Relaxed structures: Zr6SnBi2

One point defect at a time was put into Zr6SnBi2: Zr vacancy (11-fold site); Zr vacancy (4-fold site); Bi-on-Zr antisite (4-fold site). The perfect cell has 27 atoms. Its lattice was held, and the atoms relaxed.

Zr6SnBi2 (P31m), relaxed in r2SCAN:
{"group": "P31m", "cell": {"a": 7.764, "c": 4.088}, "sites": [["Bi", "2b", "1/3", "2/3", 0.4997], ["Sn", "1a", 0, 0, 0.0003], ["Zr", "3c", 0, 0.4008, 0.9997], ["Zr", "3c", 0, 0.7493, 0.5003]]}

Zr6SnBi2 (P31m), relaxed in PBEsol:
{"group": "P31m", "cell": {"a": 7.704, "c": 4.026}, "sites": [["Bi", "2b", "1/3", "2/3", 0.5003], ["Sn", "1a", 0, 0, 0.9996], ["Zr", "3c", 0, 0.4009, 0.0003], ["Zr", "3c", 0, 0.748, 0.4996]]}

A neutral Zr vacancy (11-fold site) in Zr6SnBi2 (P31m), 27-atom cell, relaxed in r2SCAN:
26
Lattice="-3.8821 6.724 4.0879 -3.8821 -6.724 4.0879 7.7642 0 4.0879" pbc="T T T"
Sn -0.011 0 0.015
Zr -1.961 0 2.076
Zr -1.596 -2.615 4.096
Sn 0.074 0 4.052
Zr 3.159 0 4.082
Zr -1.596 2.615 4.096
Zr -2.897 -5.001 6.1
Bi 0.002 -4.493 6.062
Bi 3.88 -2.255 6.127
Zr 0.973 -1.67 6.148
Zr -1.936 0 6.077
Zr 0.973 1.67 6.148
Bi 3.88 2.255 6.127
Bi 0.002 4.493 6.062
Zr -2.897 5.001 6.1
Bi -3.908 -2.205 6.214
Bi -3.908 2.205 6.214
Zr 2.336 -4.03 8.183
Zr -1.515 -2.706 8.16
Sn -0.051 0 8.192
Zr 3.113 0 8.185
Zr -1.515 2.706 8.16
Zr 2.336 4.03 8.183
Zr 0.967 -1.68 10.231
Zr -1.983 0 10.242
Zr 0.967 1.68 10.231

A neutral Zr vacancy (11-fold site) in Zr6SnBi2 (P31m), 27-atom cell, relaxed in PBEsol:
26
Lattice="-3.852 6.6718 4.0261 -3.852 -6.6718 4.0261 7.704 0 4.0261" pbc="T T T"
Sn -0.025 0 0.025
Zr -1.962 0 2.058
Zr -1.585 -2.596 4.036
Sn 0.081 0 3.988
Zr 3.137 0 4.021
Zr -1.585 2.596 4.036
Zr -2.876 -4.942 6.007
Bi 0.002 -4.473 5.957
Bi 3.849 -2.237 6.034
Zr 0.969 -1.676 6.047
Zr -1.92 0 5.984
Zr 0.969 1.676 6.047
Bi 3.849 2.237 6.034
Bi 0.002 4.473 5.957
Zr -2.876 4.942 6.007
Bi -3.883 -2.171 6.135
Bi -3.883 2.171 6.135
Zr -1.497 -2.69 8.031
Zr -1.497 2.69 8.031
Zr 2.314 -3.993 8.062
Sn -0.028 0 8.061
Zr 3.092 0 8.059
Zr 2.314 3.993 8.062
Zr 0.958 -1.673 10.085
Zr -1.964 0 10.074
Zr 0.958 1.673 10.085

A neutral Zr vacancy (4-fold site) in Zr6SnBi2 (P31m), 27-atom cell, relaxed in r2SCAN:
26
Lattice="-3.8821 6.724 4.0879 -3.8821 -6.724 4.0879 7.7642 0 4.0879" pbc="T T T"
Zr -1.896 0 2.225
Sn 7.113 0 3.776
Zr -1.454 -2.705 4.091
Sn 0.27 0 4.079
Zr 3.24 0 4.144
Zr -1.454 2.705 4.091
Zr -2.879 -5.159 5.841
Zr -2.879 5.159 5.841
Zr -1.891 0 5.954
Bi 0.144 -4.595 6.104
Bi -3.794 -2.306 6.132
Bi -3.794 2.306 6.132
Bi 0.144 4.595 6.104
Bi 3.873 -2.261 6.169
Bi 3.873 2.261 6.169
Zr 0.919 -1.602 6.388
Zr 0.919 1.602 6.388
Zr -1.51 -2.855 8.099
Zr -4.561 0 8.089
Zr -1.51 2.855 8.099
Zr 3.137 0 8.233
Zr 2.294 -3.926 8.271
Zr 2.294 3.926 8.271
Sn -0.662 0 8.484
Zr 1.01 -1.607 10.216
Zr 1.01 1.607 10.216

A neutral Zr vacancy (4-fold site) in Zr6SnBi2 (P31m), 27-atom cell, relaxed in PBEsol:
26
Lattice="-3.852 6.6718 4.0261 -3.852 -6.6718 4.0261 7.704 0 4.0261" pbc="T T T"
Zr -1.886 0 2.243
Sn 6.841 0 3.651
Zr -1.423 -2.686 4.025
Sn 0.352 0 3.996
Zr -1.423 2.686 4.025
Zr 3.293 0 4.098
Zr -2.868 -5.146 5.627
Zr -2.868 5.146 5.627
Zr -1.86 0 5.819
Bi 0.133 -4.554 6.005
Bi -3.741 -2.307 6.037
Bi -3.741 2.307 6.037
Bi 0.133 4.554 6.005
Bi 3.84 -2.252 6.098
Bi 3.84 2.252 6.098
Zr 0.908 -1.588 6.35
Zr 0.908 1.588 6.35
Zr -4.424 0 7.944
Zr -1.496 -2.857 7.986
Zr -1.496 2.857 7.986
Zr 3.139 0 8.132
Zr 2.245 -3.876 8.161
Zr 2.245 3.876 8.161
Sn -0.741 0 8.393
Zr 1.015 -1.566 10.107
Zr 1.015 1.566 10.107

A neutral Bi-on-Zr antisite (4-fold site) in Zr6SnBi2 (P31m), 27-atom cell, relaxed in r2SCAN:
27
Lattice="-3.8821 6.724 4.0879 -3.8821 -6.724 4.0879 7.7642 0 4.0879" pbc="T T T"
Zr 0.927 -1.703 2.083
Zr -1.904 0 2.068
Zr 0.927 1.703 2.083
Zr -1.589 -2.649 4.082
Sn 0.01 0 4.123
Zr 3.1 0 4.069
Zr -1.589 2.649 4.082
Bi -3.905 -2.215 6.147
Bi 3.911 -2.225 6.104
Zr 1.027 -1.72 6.085
Zr -1.944 0 6.137
Zr 1.027 1.72 6.085
Bi -3.905 2.215 6.147
Bi 3.911 2.225 6.104
Bi -0.133 -4.374 6.153
Bi -0.133 4.374 6.153
Sn 0.147 0 8.091
Zr 2.355 -3.988 8.201
Zr -1.614 -2.665 8.175
Sn -7.648 0 8.212
Zr -4.633 0 8.204
Zr 3.169 0 8.169
Zr -1.614 2.665 8.175
Zr 2.355 3.988 8.201
Zr 0.954 -1.694 10.213
Bi -1.924 0 10.178
Zr 0.954 1.694 10.213

A neutral Bi-on-Zr antisite (4-fold site) in Zr6SnBi2 (P31m), 27-atom cell, relaxed in PBEsol:
27
Lattice="-3.852 6.6718 4.0261 -3.852 -6.6718 4.0261 7.704 0 4.0261" pbc="T T T"
Zr -1.886 0 2.037
Zr 0.921 -1.7 2.058
Zr 0.921 1.7 2.058
Zr -1.581 -2.626 4.02
Zr 3.08 0 4.004
Zr -1.581 2.626 4.02
Sn 0.017 0 4.071
Bi 3.888 -2.202 6.006
Zr 1.032 -1.721 5.998
Zr -1.947 0 6.038
Zr 1.032 1.721 5.998
Bi 3.888 2.202 6.006
Bi -0.133 -4.341 6.06
Bi -3.881 -2.2 6.055
Bi -3.881 2.2 6.055
Bi -0.133 4.341 6.06
Sn 0.135 0 7.961
Zr 3.142 0 8.046
Zr 2.337 -3.956 8.066
Zr -1.609 -2.642 8.058
Sn -7.57 0 8.089
Zr -4.585 0 8.084
Zr -1.609 2.642 8.058
Zr 2.337 3.956 8.066
Zr 0.946 -1.689 10.049
Bi -1.93 0 10.044
Zr 0.946 1.689 10.049
